Tetragonal Zr2Co2BiSb from first principles

This crystal was modelled from ZrCoBi (F-43m) by making a 1 + 1 superlattice of Bi and Sb (001) planes.

How was it computed?
Structure relaxed by r2SCAN in our DFT code. Relaxed separately: PBEsol (our DFT code).

Computing times, on virtual CPUs of a shared AMD EPYC server
Method | k-points | One run
r2SCAN (our DFT code) | 6×6×4 | 32 s on 1 CPU
PBEsol (our DFT code) | 6×6×4 | 24 s on 1 CPU
r2SCAN+SOC (our DFT code) | 6×6×4 | 77 s on 1 CPU
HSE06 (our DFT code) | 3×3×3 | 44 s on 1 CPU
RS-DDH (our DFT code) | 3×3×3 | 31 s on 1 CPU
G0W0@HSE06 (VASP) | 3×3×2 | not given
evGW0@r2SCAN (VASP) | 3×3×2 | not given
One run is the wall time to compute the 6-atom cell from scratch, at fixed geometry with those k-points, plus any analysis of its bands, orbitals and charges, which differs between methods. One run of RS-DDH (our DFT code) leaves out the run for its permittivity.

The properties listed below are for a state with no moment on Co. Spin-orbit coupling is left out of the properties listed below, though the crystal holds Bi and Sb. For the thermal conductivity, force constants were fitted to randomly displaced supercells, with k-meshes of their own, for the phonons' Boltzmann equation with three-phonon, four-phonon and isotope scattering. The crystal is perfect, ordered and at its 0 K volume, and conduction and scattering by electrons are left out. With r2SCAN or PBEsol, half of about 90 measured crystals came within a fifth and nine in ten within a factor of 2, not counting the softest and most anharmonic, for which no value is given. A random alloy can conduct several times less than an ordered one, and tens of times less if its masses differ widely. A learned potential lacks long-range dipole forces, and is typically 10 to 25% from DFT.

Where are the atoms?
The crystal is tetragonal (P-4m2). Its primitive cell in fractional coordinates:
a, b, c = 4.33, 4.33, 6.125 Å; α, β, γ = 90°, 90°, 90°
Co 0.5 0 0.2436
Co 0 0.5 0.7564
Zr 0 0 0
Zr 0.5 0.5 0.5
Sb 0.5 0.5 0
Bi 0 0 0.5

What is known of its stability?
At 0 K, r2SCAN finds no imaginary vibration at the zone centre.

What does the calculation predict?
Method | Band gap (eV) | Formation energy (eV/atom) | Volume per atom (Å³) | Mean lattice thermal conductivity at 300 K (W/(m K))
r2SCAN | 1.16 | −0.603 | 19.14 | 16.3
PBEsol | 1.02 | −0.655 | 18.73 | 15.7

In r2SCAN the gap is indirect; the valence edge is mainly Co d. The self-consistent evGW0@r2SCAN in the program VASP gives a band gap of 1.00 eV. VdW-DF2 in the program VASP disagrees on the volume per atom, giving 21.03 Å³.